Relaxed structures: In4TeS3

One point defect at a time was put into In4TeS3: S vacancy (site 2 of 3); In vacancy (site 1 of 4); Te vacancy. The perfect cell has 32 atoms. Its lattice was held, and the atoms relaxed.

In4TeS3 (Pm), relaxed in r2SCAN+SOC:
{"group": "Pm", "cell": {"a": 4.916, "b": 4.085, "c": 10.886, "beta": 91.38}, "sites": [["In", "1a", 0.1288, 0, 0.874], ["In", "1a", 0.9342, 0, 0.1176], ["In", "1b", 0.3618, 0.5, 0.3923], ["In", "1b", 0.6185, 0.5, 0.6241], ["S", "1a", 0.0539, 0, 0.348], ["S", "1a", 0.9283, 0, 0.6578], ["S", "1b", 0.437, 0.5, 0.8379], ["Te", "1b", 0.5376, 0.5, 0.1482]]}

A neutral S vacancy (site 2 of 3) in In4TeS3 (Pm), 32-atom cell, relaxed in r2SCAN:
31
Lattice="-9.8201 0 -0.119 -4.91 8.1702 -0.0595 4.7838 0 -10.8301" pbc="T T T"
In -4.368 4.117 -9.618
In 0.542 4.054 -9.558
In 0.544 0 -9.482
In -4.244 0 -9.358
S -2.797 2.075 -9.169
S -7.707 6.095 -9.228
S -2.826 6.143 -9.182
S 2.084 2.027 -9.122
S -5.29 4.084 -7.256
S -0.38 4.086 -7.196
S -5.317 0 -7.132
S -0.416 0 -7.111
In -6.879 2.074 -6.853
In -6.818 6.093 -6.879
In -1.908 2.078 -6.819
In -1.969 6.096 -6.793
In -8.193 6.077 -4.453
In -8.198 1.564 -4.382
In -3.283 2.093 -4.393
In -3.288 6.606 -4.322
S -9.524 3.964 -3.938
S -4.614 4.206 -3.879
S -4.716 0 -3.81
Te -2.217 2.037 -1.753
Te -12.154 6.145 -1.787
Te -7.127 6.134 -1.812
Te -7.244 2.026 -1.728
In -10.136 4.117 -1.48
In -5.226 4.053 -1.42
In -5.317 0 -1.29
In -0.535 0 -0.854

A neutral S vacancy (site 2 of 3) in In4TeS3 (Pm), 32-atom cell, relaxed in PBEsol:
31
Lattice="-9.1367 0 -0.076 -4.5684 8.1189 -0.038 4.4988 0 -10.8624" pbc="T T T"
In -4.052 4.092 -9.563
In 0.548 0 -9.468
In 0.516 4.027 -9.525
In -3.996 0 -9.36
S -7.014 6.061 -9.268
S 2.133 2.027 -9.203
S -2.445 2.058 -9.23
S -2.435 6.092 -9.241
S -0.178 4.042 -7.099
S -4.746 4.077 -7.137
S -4.798 0 -7.028
S -0.233 0 -7.047
In -6.342 6.066 -6.853
In -6.379 2.078 -6.825
In -1.774 2.053 -6.815
In -1.811 6.041 -6.787
In -7.7 1.572 -4.368
In -3.079 2.101 -4.373
In -7.648 6.018 -4.411
In -3.131 6.547 -4.33
S -9.057 3.946 -3.951
S -4.562 0 -3.861
S -4.488 4.173 -3.913
Te -6.87 2.001 -1.669
Te -2.174 1.977 -1.695
Te -11.438 6.117 -1.707
Te -6.742 6.142 -1.733
In -9.363 4.061 -1.424
In -4.795 4.058 -1.386
In -4.823 0 -1.294
In -0.185 0 -1.059

A neutral S vacancy (site 2 of 3) in In4TeS3 (Pm), 32-atom cell, relaxed in r2SCAN+SOC:
31
Lattice="-9.8316 0 -0.1209 -4.9158 8.1692 -0.0604 4.7873 0 -10.8244" pbc="T T T"
In -4.375 4.116 -9.613
In 0.541 4.054 -9.553
In 0.543 0 -9.478
In -4.255 0 -9.357
S -2.807 2.074 -9.165
S -7.723 6.095 -9.225
S -2.835 6.142 -9.177
S 2.081 2.027 -9.116
S -5.303 4.083 -7.254
S -0.387 4.086 -7.194
S -5.329 0 -7.132
S -0.422 0 -7.109
In -6.889 2.073 -6.851
In -6.829 6.092 -6.878
In -1.913 2.077 -6.818
In -1.974 6.096 -6.791
In -8.202 6.076 -4.453
In -8.207 1.563 -4.382
In -3.286 2.093 -4.392
In -3.291 6.606 -4.321
S -9.53 3.963 -3.936
S -4.615 4.206 -3.875
S -4.716 0 -3.807
Te -2.215 2.037 -1.753
Te -12.165 6.144 -1.79
Te -7.131 6.133 -1.814
Te -7.249 2.025 -1.729
In -10.148 4.117 -1.479
In -5.232 4.052 -1.419
In -5.322 0 -1.289
In -0.53 0 -0.861

A neutral In vacancy (site 1 of 4) in In4TeS3 (Pm), 32-atom cell, relaxed in r2SCAN:
31
Lattice="-9.8201 0 -0.119 -4.91 8.1702 -0.0595 4.7838 0 -10.8301" pbc="T T T"
In -4.272 0.034 -9.65
In -4.515 3.991 -9.582
In 0.638 4.051 -9.59
In 0.396 0.094 -9.522
S -7.752 6.128 -9.164
S -3.041 6.128 -9.212
S -2.835 2.073 -9.103
S 2.075 2.012 -9.043
In -1.536 6.128 -7.351
S -5.273 0.071 -7.215
S -0.363 4.014 -7.155
S -5.332 4.056 -7.192
S -0.422 0.029 -7.133
In -6.931 2.096 -6.765
In -6.789 6.128 -6.795
In -2.021 1.989 -6.706
In -8.18 2.025 -4.264
In -8.044 6.128 -4.286
In -3.27 2.06 -4.204
S -9.608 4.131 -3.869
S -9.608 8.124 -3.869
S 0.259 0.011 -3.775
S -4.651 4.074 -3.835
Te -12.249 6.128 -1.996
Te -2.31 1.997 -1.559
Te -7.22 2.088 -1.619
Te -7.152 6.128 -1.628
In -0.264 0.008 -1.366
In -5.174 4.077 -1.426
In -10.322 4.164 -1.41
In -10.322 8.091 -1.41

A neutral In vacancy (site 1 of 4) in In4TeS3 (Pm), 32-atom cell, relaxed in PBEsol:
31
Lattice="-9.1367 0 -0.076 -4.5684 8.1189 -0.038 4.4988 0 -10.8624" pbc="T T T"
In -4.168 3.963 -9.555
In -8.553 8.116 -9.603
In 0.401 0.096 -9.517
In 0.584 4.062 -9.527
S -2.581 6.089 -9.441
S -6.995 6.089 -9.204
S -2.442 2.014 -9.149
S 2.126 2.046 -9.111
In -1.552 6.089 -7.261
S -4.772 0.021 -7.091
S -0.204 4.038 -7.053
S -4.693 4.058 -7.087
S -0.124 0.002 -7.049
In -6.231 6.089 -6.775
In -1.8 1.967 -6.694
In -6.369 2.093 -6.732
In -7.528 6.089 -4.316
In -7.586 2.043 -4.227
In -3.018 2.016 -4.189
S -4.581 3.943 -3.873
S -9.092 4.096 -3.899
S -9.092 8.082 -3.899
S -0.013 0.117 -3.835
Te -11.522 6.089 -2.089
Te -6.806 6.089 -1.598
Te -2.28 1.993 -1.478
Te -6.848 2.067 -1.516
In -4.735 4.064 -1.394
In -9.551 4.163 -1.378
In -9.551 8.015 -1.378
In -4.735 8.114 -1.394

A neutral In vacancy (site 1 of 4) in In4TeS3 (Pm), 32-atom cell, relaxed in r2SCAN+SOC:
31
Lattice="-9.8316 0 -0.1209 -4.9158 8.1692 -0.0604 4.7873 0 -10.8244" pbc="T T T"
In -4.279 0.031 -9.645
In -4.521 3.991 -9.576
In 0.637 4.054 -9.584
In 0.395 0.094 -9.515
S -7.764 6.127 -9.159
S -3.051 6.127 -9.206
S -2.846 2.071 -9.098
S 2.07 2.013 -9.038
In -1.543 6.127 -7.347
S -5.287 0.07 -7.214
S -0.371 4.014 -7.153
S -5.345 4.054 -7.191
S -0.429 0.03 -7.13
In -6.944 2.095 -6.765
In -6.801 6.127 -6.793
In -2.028 1.989 -6.704
In -8.191 2.021 -4.266
In -8.051 6.127 -4.287
In -3.275 2.063 -4.206
S -9.612 4.13 -3.866
S -9.612 8.124 -3.866
S 0.256 0.013 -3.771
S -4.66 4.071 -3.831
Te -12.259 6.127 -2.019
Te -2.308 2.001 -1.561
Te -7.224 2.083 -1.621
Te -7.158 6.127 -1.629
In -0.261 0.008 -1.363
In -5.177 4.077 -1.423
In -10.327 4.169 -1.409
In -10.327 8.085 -1.409

A neutral Te vacancy in In4TeS3 (Pm), 32-atom cell, relaxed in r2SCAN:
31
Lattice="-9.8201 0 -0.119 -4.91 8.1702 -0.0595 4.7838 0 -10.8301" pbc="T T T"
In 0.528 -0.001 -9.578
In -4.382 4.086 -9.638
In -4.37 0.027 -9.544
In 0.54 4.058 -9.485
S -7.766 6.128 -9.361
S -2.792 6.128 -9.209
S -2.842 2.041 -9.108
S 2.068 2.044 -9.048
S -5.29 0.013 -7.185
S -5.303 4.123 -7.225
S -5.303 8.132 -7.225
S -0.38 4.072 -7.125
In -6.879 6.128 -6.984
In -1.863 6.128 -6.925
In -1.916 2.007 -6.774
In -6.826 2.078 -6.833
In -3.566 6.128 -4.706
In -8.096 6.128 -4.456
In -8.041 2.081 -4.294
In -3.131 2.004 -4.234
S -9.559 4.124 -3.868
S -9.559 8.132 -3.868
S 0.282 0 -3.672
S -4.628 4.085 -3.731
Te -7.136 6.128 -1.766
Te -7.135 1.782 -1.652
Te -2.225 2.303 -1.592
In -10.3 4.67 -1.415
In -10.3 7.586 -1.415
In -0.449 0.134 -1.187
In -5.359 3.951 -1.246

A neutral Te vacancy in In4TeS3 (Pm), 32-atom cell, relaxed in PBEsol:
31
Lattice="-9.1367 0 -0.076 -4.5684 8.1189 -0.038 4.4988 0 -10.8624" pbc="T T T"
In 0.514 0.008 -9.603
In -4.054 4.052 -9.641
In -4.029 0.001 -9.507
In 0.54 4.059 -9.469
S -7.036 6.089 -9.323
S -2.401 6.089 -9.288
S -2.447 2.018 -9.197
S 2.122 2.041 -9.159
S -4.729 4.084 -7.152
S -4.729 8.094 -7.152
S -4.744 0.03 -7.097
S -0.175 4.029 -7.059
In -6.315 6.089 -6.903
In -1.672 6.089 -6.927
In -1.757 1.981 -6.783
In -6.325 2.078 -6.821
In -3.2 6.089 -4.626
In -7.565 6.089 -4.409
In -2.956 1.968 -4.253
In -7.524 2.092 -4.291
S -9.097 4.115 -3.873
S -9.097 8.063 -3.873
S -4.422 4.073 -3.763
S -4.422 8.106 -3.763
Te -6.734 6.089 -1.693
Te -6.781 1.85 -1.597
Te -2.213 2.209 -1.559
In -9.699 4.631 -1.371
In -9.699 7.548 -1.371
In -0.348 0.123 -1.192
In -4.916 3.936 -1.23

A neutral Te vacancy in In4TeS3 (Pm), 32-atom cell, relaxed in r2SCAN+SOC:
31
Lattice="-9.8316 0 -0.1209 -4.9158 8.1692 -0.0604 4.7873 0 -10.8244" pbc="T T T"
In -4.389 4.086 -9.634
In -4.389 8.168 -9.634
In -4.379 0.027 -9.541
In 0.537 4.058 -9.48
S -7.781 6.127 -9.358
S -2.801 6.127 -9.204
S -2.852 2.041 -9.103
S 2.064 2.044 -9.043
S -5.303 0.013 -7.184
S -5.315 4.122 -7.225
S -5.315 8.132 -7.225
S -0.387 4.072 -7.123
In -6.89 6.127 -6.985
In -1.869 6.127 -6.921
In -1.921 2.008 -6.772
In -6.837 2.077 -6.832
In -3.571 6.127 -4.703
In -8.105 6.127 -4.457
In -8.049 2.081 -4.294
In -3.134 2.004 -4.233
S -9.565 4.123 -3.866
S -9.565 8.131 -3.866
S 0.286 0 -3.669
S -4.63 4.085 -3.729
Te -7.141 6.127 -1.767
Te -7.139 1.779 -1.653
Te -2.223 2.305 -1.593
In -10.308 4.67 -1.415
In -10.308 7.584 -1.415
In -0.45 0.134 -1.185
In -5.366 3.951 -1.246
